Relaxed structures: GeSi3O8

In GeSi3O8, every Ge atom was replaced by Sn or Hf. Each began in the structure of GeSi3O8, and the atoms and the lattice relaxed within its symmetry.

HfSi3O8 (C2/m), held on the lattice of GeSi3O8, relaxed in PBEsol (VASP):
{"group": "C2/m", "cell": {"a": 8.487, "b": 5.474, "c": 4.255, "beta": 90.44}, "sites": [["Hf", "2c", 0, 0, 0.5], ["O", "4i", 0.1534, 0, 0.1506], ["O", "4i", 0.1575, 0.5, 0.2173], ["O", "8j", 0.1035, 0.2797, 0.7103], ["Si", "2d", 0, 0.5, 0.5], ["Si", "4e", 0.25, 0.25, 0]]}
